Relaxed structures from a DFT study of interstitial As in Al2O3 (R-3c)

They can include metastable forms and reference structures, such as a clean host or a free molecule. Learned potentials proposed many of the starting structures, and made any amorphous part.

A periodic cell (Al32AsO48, charge +4, net moment 1 μB), relaxed in HSE06:
81
Lattice="-4.7595 -8.2436 0 -9.5189 0 0 -4.7595 -2.7479 -8.6638" pbc="T T T"
Al -14.295 -8.263 -8.49
Al -11.879 -4.14 -8.49
Al -7.139 -4.109 -8.49
Al -9.517 -8.252 -8.279
O -13.421 -6.847 -7.656
O -6.35 -5.573 -7.656
O -13.54 -4.09 -7.654
O -13.351 -9.609 -7.615
O -15.905 -8.343 -7.57
O -11.003 -5.494 -7.571
O -8.775 -4.253 -7.615
O -6.403 -2.673 -7.571
O -11.186 -2.649 -7.615
O -8.576 -9.617 -7.542
O -11.17 -8.384 -7.542
O -8.807 -6.754 -7.542
As -14.277 -5.504 -7.04
Al -9.517 -2.757 -6.877
Al -11.817 -6.906 -6.698
Al -7.202 -6.933 -6.698
Al -4.773 -2.672 -6.698
Al -16.654 -9.644 -6.264
Al -11.914 -9.619 -6.264
Al -9.503 -5.493 -6.264
O -15.005 -9.748 -5.455
O -10.239 -4.014 -5.455
O -8.068 -2.753 -5.455
O -10.255 -9.742 -5.403
O -12.636 -8.148 -5.364
O -7.86 -8.148 -5.404
O -15.191 -6.887 -5.351
O -10.437 -6.869 -5.403
O -12.622 -5.606 -5.352
O -7.866 -5.605 -5.364
O -5.498 -4.023 -5.351
O -12.809 -2.762 -5.363
Al -14.301 -8.322 -4.587
Al -9.518 -8.252 -4.576
Al -11.826 -4.117 -4.587
Al -7.186 -4.076 -4.587
Al -14.277 -5.505 -4.534
Al -9.517 -2.757 -4.314
Al -11.836 -6.903 -4.069
Al -7.19 -6.92 -4.069
Al -4.768 -2.691 -4.069
O -10.962 -8.257 -3.251
O -6.194 -8.245 -3.253
O -8.799 -6.997 -3.251
O -13.589 -6.867 -3.303
O -11.186 -5.377 -3.253
O -6.284 -5.417 -3.302
O -3.92 -4.226 -3.303
O -6.413 -2.889 -3.253
O -4.032 -1.256 -3.251
O -8.656 -4.042 -3.186
O -11.06 -2.859 -3.185
O -8.835 -1.365 -3.187
Al -9.533 -5.557 -2.425
Al -7.085 -1.369 -2.425
Al -2.416 -1.343 -2.425
Al -4.758 -5.505 -2.118
Al -9.518 -8.252 -1.908
Al -14.311 -8.208 -1.89
Al -11.92 -4.183 -1.89
Al -7.082 -4.124 -1.89
Al -9.518 -2.757 -1.769
O -7.861 -8.362 -1.094
O -12.634 -8.34 -1.142
O -10.252 -6.765 -1.094
O -8.034 -5.51 -1.142
O -10.245 -4.264 -1.147
O -3.126 -2.666 -1.143
O -7.85 -2.634 -1.148
O -10.458 -1.375 -1.147
O -5.681 -1.389 -1.094
O -5.485 -6.77 -1.023
O -12.819 -5.502 -1.022
O -5.49 -4.245 -1.022
Al -11.892 -6.897 -0.232
Al -7.156 -6.874 -0.232
Al -4.745 -2.743 -0.232

A periodic cell (Al32AsO48, charge +3), relaxed in HSE06:
81
Lattice="-4.7595 -8.2436 0 -9.5189 0 0 -4.7595 -2.7479 -8.6638" pbc="T T T"
Al -14.268 -8.264 -8.424
Al -9.532 -8.248 -8.425
Al -11.914 -4.154 -8.424
O -8.599 -9.633 -7.621
O -15.935 -8.379 -7.62
O -11.179 -8.375 -7.57
O -13.556 -6.772 -7.57
O -10.979 -5.517 -7.57
O -11.181 -2.652 -7.621
O -13.398 -9.62 -7.494
O -8.794 -6.815 -7.494
O -6.2 -5.521 -7.509
O -8.813 -4.269 -7.508
O -13.522 -4.229 -7.493
O -6.423 -2.631 -7.508
Al -7.145 -4.14 -6.898
Al -7.105 -6.937 -6.766
Al -9.587 -2.778 -6.766
Al -4.743 -2.708 -6.766
Al -11.905 -6.889 -6.746
Al -16.664 -9.636 -6.48
Al -11.903 -9.581 -6.24
Al -14.237 -5.544 -6.24
Al -9.574 -5.542 -6.24
O -7.825 -5.531 -5.472
O -5.606 -4.036 -5.473
O -8.007 -2.859 -5.472
O -10.26 -9.761 -5.433
O -12.628 -8.14 -5.405
O -15.213 -6.878 -5.434
O -10.461 -6.89 -5.405
O -12.625 -5.639 -5.405
O -10.241 -4.03 -5.434
O -15.129 -9.739 -5.342
O -7.826 -8.26 -5.342
O -12.759 -2.673 -5.342
Al -9.592 -8.254 -4.588
Al -14.243 -8.21 -4.588
Al -11.88 -4.204 -4.588
Al -7.145 -4.141 -4.347
Al -11.905 -6.889 -4.073
Al -7.116 -6.817 -4.087
Al -9.478 -2.828 -4.087
Al -4.842 -2.777 -4.086
Al -2.386 -1.393 -3.965
O -6.161 -8.184 -3.366
O -11.14 -2.97 -3.365
O -4.135 -1.266 -3.365
O -8.779 -6.986 -3.287
O -3.863 -4.133 -3.287
O -8.794 -1.301 -3.287
O -11.003 -8.259 -3.244
O -13.542 -6.984 -3.244
O -11.169 -5.421 -3.244
O -6.413 -5.388 -3.208
O -8.592 -4.151 -3.208
O -6.43 -2.882 -3.208
Al -9.513 -5.525 -2.392
Al -4.763 -5.5 -2.392
Al -7.16 -1.398 -2.392
Al -14.233 -8.219 -1.956
Al -9.589 -8.241 -1.956
Al -11.893 -4.208 -1.957
Al -7.145 -4.141 -1.785
As -2.385 -1.393 -1.612
O -12.615 -8.385 -1.105
O -10.255 -6.758 -1.105
O -5.518 -6.794 -1.083
O -12.845 -5.526 -1.105
O -10.255 -4.227 -1.083
O -5.664 -1.406 -1.082
O -8.072 -5.529 -1.042
O -5.48 -4.251 -1.042
O -7.885 -2.646 -1.042
O -8.034 -8.288 -0.941
O -3.111 -2.838 -0.943
O -10.291 -1.299 -0.94
Al -11.905 -6.889 -0.353
Al -7.139 -6.89 -0.175
Al -9.529 -2.773 -0.175
Al -4.768 -2.761 -0.175

A periodic cell (Al32AsO48, charge +2, net moment 1 μB), relaxed in HSE06:
81
Lattice="-4.7595 -8.2436 0 -9.5189 0 0 -4.7595 -2.7479 -8.6638" pbc="T T T"
Al -14.275 -8.338 -8.46
Al -11.824 -4.085 -8.46
Al -7.212 -4.089 -8.46
Al -9.518 -8.252 -8.34
O -13.346 -7.027 -7.657
O -6.544 -5.552 -7.659
O -13.423 -3.933 -7.659
O -13.335 -9.662 -7.603
O -8.568 -9.581 -7.562
O -11.145 -8.409 -7.562
O -15.906 -8.341 -7.575
O -8.841 -6.764 -7.562
O -11.004 -5.497 -7.576
O -8.829 -4.241 -7.604
O -6.401 -2.672 -7.575
O -11.147 -2.607 -7.603
As -14.277 -5.503 -7.198
Al -9.517 -2.757 -6.772
Al -11.819 -6.924 -6.701
Al -7.217 -6.922 -6.7
Al -4.755 -2.666 -6.701
Al -16.649 -9.634 -6.264
Al -11.908 -9.629 -6.263
Al -9.515 -5.493 -6.264
O -15.009 -9.763 -5.424
O -10.255 -9.717 -5.414
O -12.614 -8.155 -5.376
O -7.882 -8.16 -5.414
O -10.416 -6.882 -5.413
O -7.884 -5.622 -5.376
O -10.224 -4.011 -5.424
O -12.814 -2.739 -5.376
O -8.078 -2.741 -5.423
O -15.252 -6.96 -5.316
O -12.528 -5.621 -5.318
O -5.531 -3.933 -5.316
Al -14.276 -5.505 -4.783
Al -14.281 -8.329 -4.588
Al -9.518 -8.252 -4.58
Al -11.829 -4.095 -4.589
Al -7.203 -4.09 -4.588
Al -11.832 -6.878 -4.078
Al -7.171 -6.935 -4.077
Al -9.517 -2.756 -4.144
Al -4.791 -2.7 -4.077
O -10.958 -8.243 -3.255
O -8.789 -7.008 -3.255
O -13.591 -6.869 -3.341
O -6.287 -5.413 -3.339
O -3.917 -4.226 -3.341
O -4.046 -1.259 -3.255
O -6.218 -8.267 -3.233
O -11.155 -5.386 -3.233
O -8.587 -4.114 -3.239
O -11.159 -2.883 -3.238
O -6.42 -2.858 -3.231
O -8.807 -1.27 -3.238
Al -9.5 -5.541 -2.437
Al -2.419 -1.38 -2.438
Al -7.115 -1.349 -2.438
Al -4.758 -5.505 -2.219
Al -9.518 -8.252 -1.921
Al -14.298 -8.221 -1.946
Al -11.916 -4.165 -1.947
Al -7.099 -4.129 -1.947
O -12.616 -8.312 -1.174
O -8.019 -5.539 -1.173
O -3.159 -2.665 -1.175
O -7.874 -8.366 -1.089
O -10.242 -6.775 -1.089
O -5.472 -6.774 -1.065
O -12.822 -5.49 -1.064
O -10.256 -4.309 -1.147
O -5.499 -4.254 -1.064
O -7.805 -2.621 -1.146
O -5.677 -1.376 -1.089
O -10.492 -1.342 -1.147
Al -9.518 -2.757 -0.937
Al -11.899 -6.872 -0.241
Al -7.131 -6.88 -0.24
Al -4.762 -2.762 -0.241

A periodic cell (Al32AsO48, charge +1), relaxed in HSE06:
81
Lattice="-4.7595 -8.2436 0 -9.5189 0 0 -4.7595 -2.7479 -8.6638" pbc="T T T"
Al -14.299 -8.259 -8.427
Al -9.521 -8.276 -8.426
Al -11.895 -4.131 -8.427
O -8.59 -9.638 -7.583
O -15.943 -8.383 -7.582
O -11.177 -8.357 -7.577
O -13.542 -6.783 -7.577
O -10.997 -5.524 -7.577
O -11.181 -2.642 -7.584
O -13.389 -9.595 -7.502
O -8.821 -6.822 -7.498
O -6.16 -5.59 -7.485
O -8.894 -4.27 -7.485
O -13.506 -4.249 -7.502
Al -7.146 -4.139 -7.48
O -6.382 -2.561 -7.484
Al -11.905 -6.889 -6.743
Al -7.142 -6.946 -6.722
Al -9.578 -2.741 -6.722
Al -4.716 -2.734 -6.722
Al -16.664 -9.637 -6.334
Al -11.901 -9.593 -6.232
Al -14.25 -5.54 -6.232
Al -9.566 -5.534 -6.231
O -7.85 -5.588 -5.453
O -5.541 -4.029 -5.452
O -8.044 -2.809 -5.453
O -15.058 -9.751 -5.376
O -10.259 -9.741 -5.413
O -7.85 -8.193 -5.374
O -12.624 -8.133 -5.414
O -15.198 -6.89 -5.413
O -10.471 -6.89 -5.413
O -12.623 -5.646 -5.413
O -10.259 -4.039 -5.414
O -12.805 -2.727 -5.374
Al -14.249 -8.238 -4.596
Al -9.564 -8.244 -4.595
Al -11.901 -4.184 -4.595
Al -7.146 -4.142 -4.492
Al -11.905 -6.888 -4.083
Al -7.141 -6.831 -4.105
Al -9.477 -2.798 -4.105
Al -4.818 -2.792 -4.105
O -6.16 -8.188 -3.342
O -8.819 -6.954 -3.328
O -3.87 -4.181 -3.324
O -11.141 -2.97 -3.341
Al -2.387 -1.393 -3.345
O -8.746 -1.283 -3.327
O -4.135 -1.263 -3.341
O -10.996 -8.252 -3.25
O -13.541 -6.992 -3.249
O -11.178 -5.418 -3.25
O -6.425 -5.393 -3.244
O -8.59 -4.138 -3.244
O -6.42 -2.89 -3.244
Al -9.52 -5.501 -2.401
Al -4.779 -5.518 -2.399
Al -7.135 -1.403 -2.401
Al -14.195 -8.229 -1.954
Al -9.599 -8.203 -1.954
Al -11.92 -4.237 -1.953
Al -7.145 -4.141 -1.889
O -12.561 -8.37 -1.101
O -8.088 -7.998 -1.085
O -5.513 -6.81 -1.081
O -10.296 -6.718 -1.101
O -12.858 -5.583 -1.101
O -8.098 -5.449 -1.062
O -5.535 -4.314 -1.062
O -10.27 -4.224 -1.082
O -3.327 -3.034 -1.075
O -7.802 -2.662 -1.062
O -10.016 -1.396 -1.086
O -5.651 -1.394 -1.081
As -2.384 -1.392 -1.073
Al -11.904 -6.89 -0.274
Al -7.16 -6.794 -0.209
Al -9.436 -2.802 -0.21
Al -4.839 -2.828 -0.208

A periodic cell (Al32AsO48, net moment 1 μB), relaxed in HSE06:
81
Lattice="-4.7595 -8.2436 0 -9.5189 0 0 -4.7595 -2.7479 -8.6638" pbc="T T T"
Al -14.237 -8.217 -8.468
Al -9.505 -8.232 -8.413
Al -7.154 -4.102 -8.4
Al -11.941 -4.06 -8.283
O -13.708 -4.284 -7.768
O -15.906 -8.178 -7.691
O -11.059 -2.49 -7.676
O -13.319 -9.593 -7.608
O -8.551 -9.603 -7.598
O -11.147 -8.354 -7.583
O -13.546 -6.767 -7.594
O -8.822 -6.718 -7.594
O -6.248 -5.472 -7.595
O -8.804 -4.217 -7.576
O -6.405 -2.627 -7.57
O -11.011 -5.471 -7.533
Al -7.176 -6.745 -6.751
Al -4.747 -2.793 -6.786
Al -11.908 -6.914 -6.735
Al -9.468 -2.717 -6.749
Al -16.423 -9.311 -6.482
Al -14.283 -5.5 -6.294
Al -9.523 -5.487 -6.258
Al -11.876 -9.637 -6.249
O -12.576 -3.57 -6.099
O -14.838 -9.647 -5.511
O -7.883 -7.957 -5.483
O -10.253 -9.72 -5.407
O -12.593 -8.199 -5.394
O -15.2 -6.853 -5.423
O -10.444 -6.866 -5.407
O -12.686 -5.833 -5.379
O -7.871 -5.548 -5.433
O -10.194 -4.02 -5.37
O -5.487 -4.013 -5.395
O -8.038 -2.759 -5.413
As -12.516 -2.242 -4.885
Al -11.844 -4.457 -4.652
Al -14.255 -8.223 -4.57
Al -9.522 -8.225 -4.573
Al -7.163 -4.128 -4.575
Al -11.916 -6.993 -4.07
Al -7.141 -6.852 -4.111
Al -9.499 -2.746 -4.075
Al -4.894 -2.849 -3.917
O -6.243 -8.251 -3.275
O -8.792 -6.966 -3.266
O -11.184 -5.447 -3.263
O -8.597 -4.137 -3.254
O -10.984 -8.272 -3.213
O -13.562 -7.024 -3.223
O -6.416 -5.384 -3.247
O -3.861 -4.222 -3.194
O -6.481 -2.87 -3.199
O -8.793 -1.263 -3.228
O -11.067 -2.838 -3.092
O -4.08 -1.196 -3.113
Al -9.52 -5.498 -2.434
Al -4.785 -5.544 -2.377
Al -7.167 -1.381 -2.324
Al -2.381 -1.335 -2.315
Al -14.292 -8.26 -1.929
Al -9.535 -8.228 -1.885
Al -11.924 -4.109 -1.933
Al -7.16 -4.129 -1.907
O -12.647 -8.358 -1.068
O -5.492 -6.768 -1.081
O -10.245 -6.725 -1.12
O -12.829 -5.497 -1.08
O -8.056 -5.502 -1.092
O -10.245 -4.242 -1.12
O -5.508 -4.234 -1.067
O -7.883 -2.654 -1.092
O -3.137 -2.629 -1.068
O -10.484 -1.342 -1.084
O -7.875 -8.331 -1.044
O -5.713 -1.362 -1.043
Al -11.897 -6.866 -0.332
Al -9.544 -2.755 -0.313
Al -7.13 -6.857 -0.227
Al -4.796 -2.731 -0.233

A periodic cell (Al32AsO48, charge -1), relaxed in HSE06:
81
Lattice="-4.7595 -8.2436 0 -9.5189 0 0 -4.7595 -2.7479 -8.6638" pbc="T T T"
Al -7.179 -4.1 -8.454
Al -14.249 -8.173 -8.448
Al -9.534 -8.182 -8.436
Al -11.962 -4.039 -8.141
O -15.789 -10.666 -7.699
O -8.607 -9.526 -7.708
O -15.895 -8.157 -7.656
O -13.804 -4.146 -7.733
O -13.355 -9.558 -7.591
O -11.181 -8.33 -7.585
O -13.544 -6.695 -7.555
O -8.788 -6.712 -7.591
O -10.951 -5.546 -7.588
O -6.266 -5.45 -7.602
O -8.807 -4.202 -7.581
O -6.499 -2.596 -7.607
Al -4.879 -2.61 -6.849
Al -11.906 -6.886 -6.695
Al -7.152 -6.738 -6.744
Al -9.473 -2.716 -6.722
Al -16.385 -9.282 -6.418
Al -9.494 -5.5 -6.276
O -12.102 -3.999 -6.299
Al -11.941 -9.596 -6.249
Al -14.269 -5.439 -6.242
O -14.85 -9.65 -5.454
O -7.865 -8.024 -5.462
O -10.339 -9.66 -5.437
O -12.62 -8.182 -5.375
O -10.441 -6.856 -5.398
O -15.204 -6.85 -5.415
O -7.867 -5.586 -5.416
O -5.565 -4.04 -5.371
O -8.026 -2.731 -5.4
O -10.018 -4.05 -5.29
As -12.653 -2.59 -5.35
O -12.723 -5.86 -5.242
Al -9.519 -8.26 -4.592
Al -11.677 -4.478 -4.624
Al -7.19 -4.131 -4.554
Al -14.263 -8.209 -4.54
Al -7.141 -6.862 -4.103
Al -11.93 -6.999 -4.027
Al -4.87 -2.891 -3.96
Al -9.495 -2.731 -4.037
O -6.238 -8.256 -3.281
O -8.79 -6.989 -3.261
O -4.054 -1.279 -3.265
O -10.977 -8.281 -3.204
O -13.572 -7.035 -3.178
O -11.157 -5.469 -3.22
O -6.43 -5.396 -3.227
O -8.578 -4.13 -3.207
O -6.465 -2.863 -3.183
O -8.784 -1.261 -3.196
O -3.886 -4.191 -3.134
O -11.064 -2.881 -3.106
Al -9.505 -5.505 -2.398
Al -4.79 -5.532 -2.372
Al -2.386 -1.387 -2.427
Al -7.158 -1.379 -2.277
Al -14.298 -8.255 -1.901
Al -9.536 -8.24 -1.92
Al -11.923 -4.095 -1.935
Al -7.163 -4.105 -1.889
O -12.643 -8.351 -1.053
O -7.897 -8.332 -1.097
O -5.527 -6.757 -1.092
O -10.241 -6.717 -1.122
O -12.822 -5.474 -1.096
O -8.066 -5.482 -1.072
O -10.239 -4.22 -1.083
O -5.517 -4.232 -1.059
O -3.149 -2.614 -1.083
O -5.686 -1.355 -1.062
O -10.511 -1.34 -1.106
O -7.889 -2.635 -1.04
Al -11.912 -6.845 -0.318
Al -9.561 -2.702 -0.268
Al -7.163 -6.851 -0.24
Al -4.804 -2.72 -0.243

A periodic cell (Al32AsO48, charge -2, net moment 1 μB), relaxed in HSE06:
81
Lattice="-4.7595 -8.2436 0 -9.5189 0 0 -4.7595 -2.7479 -8.6638" pbc="T T T"
Al -14.274 -8.193 -8.459
Al -9.493 -8.199 -8.475
Al -7.117 -4.071 -8.425
Al -11.96 -4.185 -8.166
O -10.692 -5.555 -7.799
O -13.772 -3.975 -7.789
O -13.364 -9.547 -7.589
O -8.578 -9.528 -7.625
O -15.894 -8.274 -7.625
O -11.161 -8.312 -7.584
O -13.569 -6.758 -7.602
O -8.667 -6.757 -7.631
O -6.205 -5.44 -7.585
O -8.71 -4.155 -7.604
O -11.098 -2.602 -7.64
O -6.484 -2.547 -7.573
Al -11.834 -6.787 -6.902
Al -7.064 -6.772 -6.754
Al -4.868 -2.622 -6.773
Al -9.47 -2.721 -6.746
O -12.321 -5.082 -6.517
Al -16.533 -9.382 -6.376
Al -9.385 -5.488 -6.429
Al -11.956 -9.518 -6.234
Al -14.136 -5.425 -6.068
O -14.897 -9.658 -5.458
O -7.898 -8.018 -5.455
O -10.514 -6.707 -5.45
O -10.027 -4.06 -5.459
O -10.328 -9.613 -5.423
O -12.654 -8.052 -5.379
O -15.21 -6.867 -5.418
O -7.836 -5.572 -5.445
O -5.576 -3.966 -5.404
O -8.041 -2.681 -5.398
As -12.557 -2.764 -5.157
Al -11.599 -4.742 -4.907
Al -9.553 -8.173 -4.591
O -13.109 -5.67 -4.576
Al -7.187 -4.095 -4.582
Al -14.303 -8.23 -4.508
Al -7.154 -6.843 -4.119
Al -9.538 -2.724 -4.074
Al -12.054 -6.968 -3.932
Al -4.888 -2.749 -3.909
O -6.277 -8.232 -3.284
O -8.815 -6.924 -3.285
O -6.423 -5.376 -3.257
O -11 -8.224 -3.234
O -11.131 -5.397 -3.239
O -8.6 -4.114 -3.246
O -6.512 -2.833 -3.195
O -8.796 -1.29 -3.202
O -4.077 -1.162 -3.219
O -11.077 -2.766 -3.118
O -13.627 -7.161 -3.039
O -4.022 -3.933 -2.883
Al -4.74 -5.508 -2.469
Al -9.518 -5.463 -2.399
Al -2.393 -1.325 -2.403
Al -7.167 -1.354 -2.292
Al -11.918 -4.053 -2.016
Al -9.521 -8.207 -1.93
Al -7.152 -4.108 -1.906
Al -14.293 -8.268 -1.811
O -5.645 -1.357 -1.158
O -12.604 -8.36 -1.067
O -7.878 -8.286 -1.094
O -10.243 -6.729 -1.097
O -12.791 -5.504 -1.124
O -8.07 -5.48 -1.094
O -5.544 -4.283 -1.051
O -10.252 -4.207 -1.094
O -3.058 -2.562 -1.062
O -10.497 -1.329 -1.078
O -5.513 -6.759 -1.044
O -7.873 -2.636 -0.997
Al -4.719 -2.738 -0.419
Al -11.904 -6.886 -0.288
Al -7.148 -6.834 -0.229
Al -9.564 -2.699 -0.194

A periodic cell (Al32AsO48, charge -3), relaxed in HSE06:
81
Lattice="-4.7595 -8.2436 0 -9.5189 0 0 -4.7595 -2.7479 -8.6638" pbc="T T T"
Al -14.273 -8.209 -8.461
Al -9.492 -8.198 -8.51
Al -7.113 -4.067 -8.432
Al -11.964 -4.204 -8.118
O -10.698 -5.553 -7.787
O -13.769 -4.055 -7.798
O -8.584 -9.513 -7.677
O -11.084 -2.611 -7.658
O -13.351 -9.559 -7.589
O -15.893 -8.277 -7.619
O -11.157 -8.324 -7.603
O -13.567 -6.783 -7.625
O -8.675 -6.753 -7.642
O -6.219 -5.454 -7.607
O -8.708 -4.159 -7.595
O -6.454 -2.553 -7.574
Al -11.837 -6.826 -6.894
Al -7.072 -6.765 -6.758
Al -4.809 -2.653 -6.781
Al -9.475 -2.724 -6.745
O -12.324 -5.173 -6.471
Al -9.406 -5.496 -6.407
Al -16.527 -9.365 -6.347
Al -11.94 -9.534 -6.238
Al -14.138 -5.393 -6.056
O -14.876 -9.653 -5.465
O -7.899 -7.979 -5.463
O -10.494 -6.746 -5.45
O -10.055 -4.055 -5.455
O -10.351 -9.589 -5.406
O -12.651 -8.033 -5.398
O -15.205 -6.862 -5.422
O -7.846 -5.562 -5.443
O -5.615 -3.987 -5.409
O -8.047 -2.684 -5.403
As -12.647 -2.712 -5.217
Al -11.679 -4.634 -4.883
Al -9.549 -8.177 -4.583
Al -7.184 -4.087 -4.583
Al -14.292 -8.231 -4.515
O -13.159 -5.623 -4.506
Al -7.156 -6.836 -4.123
Al -9.545 -2.728 -4.073
Al -12.034 -6.945 -3.956
Al -4.859 -2.705 -3.878
O -6.277 -8.238 -3.294
O -8.811 -6.908 -3.281
O -11.129 -5.389 -3.259
O -6.413 -5.377 -3.258
O -8.589 -4.115 -3.251
O -11.014 -8.208 -3.217
O -6.502 -2.827 -3.192
O -8.788 -1.297 -3.21
O -4.103 -1.113 -3.162
O -13.611 -7.188 -3.053
O -11.021 -2.798 -3.062
O -4.016 -3.9 -2.849
Al -4.699 -5.509 -2.542
Al -9.518 -5.457 -2.408
Al -2.397 -1.35 -2.442
Al -7.167 -1.353 -2.28
Al -11.907 -4.047 -2.005
Al -9.526 -8.199 -1.904
Al -7.139 -4.113 -1.909
Al -14.296 -8.274 -1.819
O -12.78 -5.508 -1.153
O -12.617 -8.368 -1.06
O -7.872 -8.281 -1.081
O -5.513 -6.757 -1.073
O -10.248 -6.725 -1.093
O -8.066 -5.489 -1.104
O -10.249 -4.229 -1.089
O -3.059 -2.553 -1.058
O -5.651 -1.355 -1.141
O -10.496 -1.328 -1.081
O -5.544 -4.275 -1.047
O -7.87 -2.651 -1.008
Al -4.718 -2.734 -0.407
Al -11.916 -6.895 -0.278
Al -7.132 -6.836 -0.234
Al -9.563 -2.722 -0.203

A periodic cell (Al32AsO48, charge +5), relaxed in DD-RSH-CAM:
81
Lattice="-4.7595 -8.2436 0 -9.5189 0 0 -4.7595 -2.7479 -8.6638" pbc="T T T"
Al -9.579 -8.221 -8.423
Al -11.959 -4.202 -8.427
Al -7.189 -4.158 -8.422
O -13.605 -6.947 -7.553
O -8.848 -6.788 -7.56
O -11.001 -5.505 -7.567
O -8.812 -4.295 -7.566
O -6.496 -2.648 -7.556
O -8.571 -9.656 -7.541
O -13.539 -9.56 -7.542
O -11.232 -8.402 -7.543
O -15.891 -8.343 -7.501
O -6.219 -5.533 -7.55
O -13.59 -4.292 -7.549
O -11.209 -2.585 -7.52
Al -11.857 -6.861 -6.755
Al -7.238 -6.8 -6.767
Al -9.503 -2.881 -6.732
Al -4.867 -2.821 -6.728
Al -14.301 -8.251 -6.491
As -16.754 -9.679 -6.305
Al -11.873 -9.681 -6.213
Al -14.296 -5.453 -6.214
Al -9.565 -5.541 -6.242
O -15.114 -9.619 -5.476
O -7.881 -8.252 -5.48
O -12.788 -2.744 -5.459
O -10.256 -9.789 -5.402
O -12.832 -8.247 -5.408
O -15.121 -6.996 -5.417
O -10.513 -6.935 -5.411
O -12.656 -5.67 -5.421
O -7.867 -5.701 -5.398
O -10.269 -4.01 -5.409
O -5.503 -4.014 -5.391
O -8.135 -2.754 -5.409
Al -7.163 -4.155 -4.561
Al -9.6 -8.305 -4.542
Al -11.906 -4.17 -4.547
Al -14.302 -8.236 -4.159
Al -11.923 -6.873 -4.058
Al -7.171 -6.87 -4.009
Al -9.523 -2.836 -4.011
Al -4.839 -2.775 -4.002
O -11.045 -8.291 -3.263
O -8.833 -7.054 -3.311
O -11.201 -5.394 -3.279
O -6.4 -5.414 -3.261
O -8.594 -4.189 -3.278
O -3.846 -4.134 -3.265
O -11.192 -2.866 -3.265
O -6.274 -8.234 -3.164
O -6.474 -2.895 -3.226
O -8.864 -1.325 -3.17
O -4.075 -1.294 -3.24
O -13.534 -6.997 -3.142
Al -9.545 -5.553 -2.598
Al -4.773 -5.49 -2.387
Al -7.178 -1.416 -2.385
Al -2.431 -1.413 -2.38
Al -9.548 -8.314 -1.923
Al -11.932 -4.124 -1.926
Al -7.154 -4.149 -1.919
Al -14.33 -8.28 -1.72
O -10.306 -6.795 -1.159
O -8.055 -5.582 -1.165
O -12.832 -5.5 -1.05
O -10.264 -4.256 -1.13
O -5.513 -4.265 -1.073
O -3.139 -2.66 -1.074
O -12.669 -8.422 -1.024
O -7.923 -8.372 -1.046
O -5.478 -6.773 -0.997
O -7.923 -2.701 -1.041
O -10.506 -1.399 -1.025
O -5.743 -1.388 -1.049
Al -11.943 -6.918 -0.394
Al -7.13 -6.908 -0.254
Al -9.589 -2.769 -0.253
Al -4.794 -2.765 -0.253
Al -9.502 -5.544 -0.144

A periodic cell (Al32AsO48, charge +4, net moment 1 μB), relaxed in DD-RSH-CAM:
81
Lattice="-4.7595 -8.2436 0 -9.5189 0 0 -4.7595 -2.7479 -8.6638" pbc="T T T"
Al -14.293 -8.265 -8.493
Al -11.878 -4.14 -8.493
Al -7.14 -4.11 -8.493
Al -9.516 -8.252 -8.279
O -13.348 -9.614 -7.619
O -15.906 -8.341 -7.573
O -13.434 -6.842 -7.639
O -6.339 -5.564 -7.639
O -11.003 -5.498 -7.573
O -8.78 -4.254 -7.62
O -13.539 -4.103 -7.637
O -6.401 -2.672 -7.573
O -11.185 -2.643 -7.62
O -8.575 -9.616 -7.54
O -11.168 -8.385 -7.54
O -8.808 -6.753 -7.54
As -14.277 -5.504 -7.045
Al -9.518 -2.757 -6.879
Al -11.816 -6.91 -6.694
Al -7.205 -6.934 -6.694
Al -4.772 -2.67 -6.694
Al -16.653 -9.642 -6.264
Al -11.914 -9.62 -6.264
Al -9.504 -5.492 -6.264
O -15.004 -9.75 -5.453
O -10.239 -4.013 -5.453
O -8.07 -2.752 -5.454
O -10.251 -9.744 -5.404
O -12.636 -8.149 -5.364
O -7.861 -8.143 -5.404
O -10.441 -6.871 -5.405
O -7.867 -5.605 -5.365
O -12.808 -2.761 -5.364
O -15.197 -6.885 -5.333
O -12.621 -5.611 -5.334
O -5.495 -4.019 -5.333
Al -14.305 -8.319 -4.587
Al -9.518 -8.252 -4.573
Al -11.826 -4.122 -4.587
Al -7.183 -4.073 -4.587
Al -14.276 -5.505 -4.53
Al -9.517 -2.757 -4.319
Al -11.836 -6.902 -4.069
Al -7.188 -6.92 -4.068
Al -4.768 -2.692 -4.069
O -6.197 -8.247 -3.252
O -13.591 -6.865 -3.305
O -11.183 -5.378 -3.253
O -6.282 -5.414 -3.305
O -3.92 -4.23 -3.305
O -6.413 -2.887 -3.253
O -10.962 -8.257 -3.249
O -8.798 -6.998 -3.249
O -8.655 -4.039 -3.188
O -11.057 -2.86 -3.187
O -8.839 -1.365 -3.189
O -4.033 -1.256 -3.249
Al -9.531 -5.556 -2.426
Al -7.087 -1.37 -2.427
Al -2.416 -1.346 -2.426
Al -4.758 -5.506 -2.121
Al -9.517 -8.252 -1.909
Al -14.315 -8.21 -1.892
Al -11.915 -4.185 -1.893
Al -7.082 -4.118 -1.893
Al -9.519 -2.758 -1.783
O -10.238 -4.264 -1.161
O -7.855 -2.629 -1.161
O -10.46 -1.38 -1.161
O -7.859 -8.367 -1.093
O -12.638 -8.344 -1.138
O -10.249 -6.761 -1.094
O -8.034 -5.505 -1.139
O -3.122 -2.668 -1.139
O -5.686 -1.387 -1.094
O -5.484 -6.767 -1.028
O -12.822 -5.501 -1.029
O -5.488 -4.248 -1.028
Al -11.894 -6.895 -0.234
Al -7.155 -6.873 -0.233
Al -4.746 -2.745 -0.234
